Relaxed structures: HfTiN2

Hydrostatic pressure was applied to HfTiN2. The atoms and the lattice relaxed at each pressure.

HfTiN2 (P4/mmm), at 2.5 GPa, relaxed in PBEsol (VASP):
{"group": "P4/mmm", "cell": {"a": 3.085, "c": 4.353}, "sites": [["Hf", "1d", 0.5, 0.5, 0.5], ["N", "1b", 0, 0, 0.5], ["N", "1c", 0.5, 0.5, 0], ["Ti", "1a", 0, 0, 0]]}

HfTiN2 (P4/mmm), at 5 GPa, relaxed in PBEsol (VASP):
{"group": "P4/mmm", "cell": {"a": 3.076, "c": 4.342}, "sites": [["Hf", "1d", 0.5, 0.5, 0.5], ["N", "1b", 0, 0, 0.5], ["N", "1c", 0.5, 0.5, 0], ["Ti", "1a", 0, 0, 0]]}

HfTiN2 (P4/mmm), at 7.5 GPa, relaxed in PBEsol (VASP):
{"group": "P4/mmm", "cell": {"a": 3.068, "c": 4.33}, "sites": [["Hf", "1d", 0.5, 0.5, 0.5], ["N", "1b", 0, 0, 0.5], ["N", "1c", 0.5, 0.5, 0], ["Ti", "1a", 0, 0, 0]]}

HfTiN2 (P4/mmm), at 10 GPa, relaxed in PBEsol (VASP):
{"group": "P4/mmm", "cell": {"a": 3.061, "c": 4.319}, "sites": [["Hf", "1d", 0.5, 0.5, 0.5], ["N", "1b", 0, 0, 0.5], ["N", "1c", 0.5, 0.5, 0], ["Ti", "1a", 0, 0, 0]]}
